Relaxed structures: CdHg2Zn2Te5

In CdHg2Zn2Te5, every Te atom was replaced by O, S or Se. Each began in the structure of CdHg2Zn2Te5, and the atoms and the lattice relaxed within its symmetry.

CdHg2Zn2Te5 (R3m), relaxed in vdW-DF3-opt2 (Quantum ESPRESSO):
{"group": "R3m", "cell": {"a": 4.518, "c": 55.64}, "sites": [["Cd", "3a", 0, 0, 0.7013], ["Hg", "3a", 0, 0, 0.2977], ["Hg", "3a", 0, 0, 0.4992], ["Te", "3a", 0, 0, 0.0534], ["Te", "3a", 0, 0, 0.2468], ["Te", "3a", 0, 0, 0.4483], ["Te", "3a", 0, 0, 0.6506], ["Te", "3a", 0, 0, 0.852], ["Zn", "3a", 0, 0, 0.1011], ["Zn", "3a", 0, 0, 0.8996]]}

CdHg2Zn2Te5 (R3m), relaxed in HISS+SOC (our DFT code):
{"group": "R3m", "cell": {"a": 4.485, "c": 55.124}, "sites": [["Cd", "3a", 0, 0, 0.701], ["Hg", "3a", 0, 0, 0.2979], ["Hg", "3a", 0, 0, 0.4996], ["Te", "3a", 0, 0, 0.0532], ["Te", "3a", 0, 0, 0.2472], ["Te", "3a", 0, 0, 0.4489], ["Te", "3a", 0, 0, 0.6499], ["Te", "3a", 0, 0, 0.8515], ["Zn", "3a", 0, 0, 0.1012], ["Zn", "3a", 0, 0, 0.8996]]}

CdHg2Zn2O5 (R3m), relaxed in PBEsol (our DFT code):
{"group": "R3m", "cell": {"a": 3.369, "c": 44.357}, "sites": [["Cd", "3a", 0, 0, 0.2981], ["Hg", "3a", 0, 0, 0.5036], ["Hg", "3a", 0, 0, 0.7052], ["O", "3a", 0, 0, 0.1446], ["O", "3a", 0, 0, 0.3461], ["O", "3a", 0, 0, 0.5532], ["O", "3a", 0, 0, 0.7548], ["O", "3a", 0, 0, 0.9431], ["Zn", "3a", 0, 0, 0.1015], ["Zn", "3a", 0, 0, 0.8999]]}

CdHg2Zn2O5 (R3m), relaxed in r2SCAN+D3(BJ) (our DFT code):
{"group": "R3m", "cell": {"a": 3.359, "c": 44.488}, "sites": [["Cd", "3a", 0, 0, 0.2981], ["Hg", "3a", 0, 0, 0.5037], ["Hg", "3a", 0, 0, 0.7054], ["O", "3a", 0, 0, 0.1444], ["O", "3a", 0, 0, 0.3459], ["O", "3a", 0, 0, 0.5531], ["O", "3a", 0, 0, 0.7548], ["O", "3a", 0, 0, 0.9429], ["Zn", "3a", 0, 0, 0.1016], ["Zn", "3a", 0, 0, 0.9]]}

CdHg2Zn2O5 (R3m), relaxed in HSE06 (our DFT code):
{"group": "R3m", "cell": {"a": 3.413, "c": 44.026}, "sites": [["Cd", "3a", 0, 0, 0.2978], ["Hg", "3a", 0, 0, 0.503], ["Hg", "3a", 0, 0, 0.7046], ["O", "3a", 0, 0, 0.1452], ["O", "3a", 0, 0, 0.3466], ["O", "3a", 0, 0, 0.553], ["O", "3a", 0, 0, 0.7547], ["O", "3a", 0, 0, 0.9437], ["Zn", "3a", 0, 0, 0.1015], ["Zn", "3a", 0, 0, 0.8999]]}

CdHg2Zn2O5 (R3m), relaxed in HISS+SOC (our DFT code):
{"group": "R3m", "cell": {"a": 3.384, "c": 43.708}, "sites": [["Cd", "3a", 0, 0, 0.2979], ["Hg", "3a", 0, 0, 0.503], ["Hg", "3a", 0, 0, 0.7047], ["O", "3a", 0, 0, 0.1453], ["O", "3a", 0, 0, 0.3468], ["O", "3a", 0, 0, 0.5527], ["O", "3a", 0, 0, 0.7545], ["O", "3a", 0, 0, 0.9437], ["Zn", "3a", 0, 0, 0.1015], ["Zn", "3a", 0, 0, 0.8999]]}

CdHg2Zn2S5 (R3m), relaxed in r2SCAN+D3(BJ) (our DFT code):
{"group": "R3m", "cell": {"a": 3.985, "c": 49.751}, "sites": [["Cd", "3a", 0, 0, 0.7016], ["Hg", "3a", 0, 0, 0.2966], ["Hg", "3a", 0, 0, 0.4985], ["S", "3a", 0, 0, 0.0546], ["S", "3a", 0, 0, 0.2461], ["S", "3a", 0, 0, 0.448], ["S", "3a", 0, 0, 0.6513], ["S", "3a", 0, 0, 0.8529], ["Zn", "3a", 0, 0, 0.1011], ["Zn", "3a", 0, 0, 0.8993]]}

CdHg2Zn2S5 (R3m), relaxed in HSE06 (our DFT code):
{"group": "R3m", "cell": {"a": 4.03, "c": 49.849}, "sites": [["Cd", "3a", 0, 0, 0.2984], ["Hg", "3a", 0, 0, 0.501], ["Hg", "3a", 0, 0, 0.7028], ["S", "3a", 0, 0, 0.1476], ["S", "3a", 0, 0, 0.3491], ["S", "3a", 0, 0, 0.5518], ["S", "3a", 0, 0, 0.7536], ["S", "3a", 0, 0, 0.9459], ["Zn", "3a", 0, 0, 0.1007], ["Zn", "3a", 0, 0, 0.899]]}

CdHg2Zn2S5 (R3m), relaxed in HISS+SOC (our DFT code):
{"group": "R3m", "cell": {"a": 3.998, "c": 49.439}, "sites": [["Cd", "3a", 0, 0, 0.7015], ["Hg", "3a", 0, 0, 0.2972], ["Hg", "3a", 0, 0, 0.4991], ["S", "3a", 0, 0, 0.0541], ["S", "3a", 0, 0, 0.2464], ["S", "3a", 0, 0, 0.4484], ["S", "3a", 0, 0, 0.6507], ["S", "3a", 0, 0, 0.8523], ["Zn", "3a", 0, 0, 0.1011], ["Zn", "3a", 0, 0, 0.8993]]}

CdHg2Zn2Se5 (R3m), relaxed in r2SCAN (our DFT code):
{"group": "R3m", "cell": {"a": 4.202, "c": 52.081}, "sites": [["Cd", "3a", 0, 0, 0.2984], ["Hg", "3a", 0, 0, 0.5011], ["Hg", "3a", 0, 0, 0.7029], ["Se", "3a", 0, 0, 0.1475], ["Se", "3a", 0, 0, 0.349], ["Se", "3a", 0, 0, 0.5519], ["Se", "3a", 0, 0, 0.7537], ["Se", "3a", 0, 0, 0.9459], ["Zn", "3a", 0, 0, 0.1006], ["Zn", "3a", 0, 0, 0.899]]}

CdHg2Zn2Se5 (R3m), relaxed in PBEsol (our DFT code):
{"group": "R3m", "cell": {"a": 4.177, "c": 51.616}, "sites": [["Cd", "3a", 0, 0, 0.2985], ["Hg", "3a", 0, 0, 0.501], ["Hg", "3a", 0, 0, 0.7027], ["Se", "3a", 0, 0, 0.1476], ["Se", "3a", 0, 0, 0.3491], ["Se", "3a", 0, 0, 0.552], ["Se", "3a", 0, 0, 0.7537], ["Se", "3a", 0, 0, 0.9461], ["Zn", "3a", 0, 0, 0.1005], ["Zn", "3a", 0, 0, 0.8989]]}

CdHg2Zn2Se5 (R3m), relaxed in vdW-DF3-opt2 (Quantum ESPRESSO):
{"group": "R3m", "cell": {"a": 4.213, "c": 52.233}, "sites": [["Cd", "3a", 0, 0, 0.7016], ["Hg", "3a", 0, 0, 0.2971], ["Hg", "3a", 0, 0, 0.4988], ["Se", "3a", 0, 0, 0.0541], ["Se", "3a", 0, 0, 0.2462], ["Se", "3a", 0, 0, 0.4479], ["Se", "3a", 0, 0, 0.6511], ["Se", "3a", 0, 0, 0.8526], ["Zn", "3a", 0, 0, 0.1011], ["Zn", "3a", 0, 0, 0.8995]]}

CdHg2Zn2Se5 (R3m), relaxed in r2SCAN+D3(BJ) (our DFT code):
{"group": "R3m", "cell": {"a": 4.176, "c": 51.851}, "sites": [["Cd", "3a", 0, 0, 0.7015], ["Hg", "3a", 0, 0, 0.297], ["Hg", "3a", 0, 0, 0.4988], ["Se", "3a", 0, 0, 0.0542], ["Se", "3a", 0, 0, 0.2463], ["Se", "3a", 0, 0, 0.448], ["Se", "3a", 0, 0, 0.651], ["Se", "3a", 0, 0, 0.8526], ["Zn", "3a", 0, 0, 0.1011], ["Zn", "3a", 0, 0, 0.8995]]}

CdHg2Zn2Se5 (R3m), relaxed in HSE06 (our DFT code):
{"group": "R3m", "cell": {"a": 4.221, "c": 52.044}, "sites": [["Cd", "3a", 0, 0, 0.2985], ["Hg", "3a", 0, 0, 0.5008], ["Hg", "3a", 0, 0, 0.7025], ["Se", "3a", 0, 0, 0.1479], ["Se", "3a", 0, 0, 0.3493], ["Se", "3a", 0, 0, 0.5517], ["Se", "3a", 0, 0, 0.7534], ["Se", "3a", 0, 0, 0.9463], ["Zn", "3a", 0, 0, 0.1005], ["Zn", "3a", 0, 0, 0.899]]}

CdHg2Zn2Se5 (R3m), relaxed in HISS+SOC (our DFT code):
{"group": "R3m", "cell": {"a": 4.186, "c": 51.617}, "sites": [["Cd", "3a", 0, 0, 0.2986], ["Hg", "3a", 0, 0, 0.5007], ["Hg", "3a", 0, 0, 0.7026], ["Se", "3a", 0, 0, 0.148], ["Se", "3a", 0, 0, 0.3496], ["Se", "3a", 0, 0, 0.5515], ["Se", "3a", 0, 0, 0.7534], ["Se", "3a", 0, 0, 0.9462], ["Zn", "3a", 0, 0, 0.1005], ["Zn", "3a", 0, 0, 0.8988]]}
